Relaxed structures: PtSeTe

A second layer was laid on a sheet of PtSeTe, in different stackings. The atoms and the in-plane lattice relaxed, and the threefold axis kept the layers from sliding.

A sheet of PtSeTe, relaxed in PBE+D3(BJ) (VASP):
3
Lattice="3.8443 0 0 -1.9221 3.3292 0 0 0 15.6549" pbc="T T F"
Te 0 0 6.468
Pt 0 2.219 7.895
Se 1.922 1.11 9.2

A sheet of PtSeTe, two layers, parallel, Te over Se, relaxed in PBE+D3(BJ) (VASP):
6
Lattice="3.8481 0 0 -1.924 3.3325 0 0 0 22.1642" pbc="T T F"
Te 0 2.222 6.553
Pt 1.924 1.111 7.981
Se 0 0 9.281
Te 0 0 12.884
Pt 0 2.222 14.307
Se 1.924 1.111 15.609

A sheet of PtSeTe, two layers, parallel, Te over Te, relaxed in PBE+D3(BJ) (VASP):
6
Lattice="3.8753 0 0 -1.9377 3.3561 0 0 0 21.4642" pbc="T T F"
Te 0 2.237 6.866
Pt 1.938 1.119 8.314
Se 0 0 9.572
Te 0 2.237 11.9
Pt 1.938 1.119 13.283
Se 0 0 14.579

A sheet of PtSeTe, two layers, turned 180°, Te over Se, relaxed in PBE+D3(BJ) (VASP):
6
Lattice="3.8455 0 0 -1.9228 3.3303 0 0 0 22.1642" pbc="T T F"
Te 0 2.22 6.5
Pt 1.923 1.11 7.931
Se 0 0 9.231
Te 0 0 12.934
Pt 1.923 1.11 14.358
Se 0 2.22 15.662

A sheet of PtSeTe, two layers, turned 180°, Te over Te, relaxed in PBE+D3(BJ) (VASP):
6
Lattice="3.8595 0 0 -1.9297 3.3424 0 0 0 21.4642" pbc="T T F"
Te 0 2.228 6.702
Pt 1.93 1.114 8.136
Se 0 0 9.419
Te 0 2.228 12.044
Pt 0 0 13.458
Se 1.93 1.114 14.756
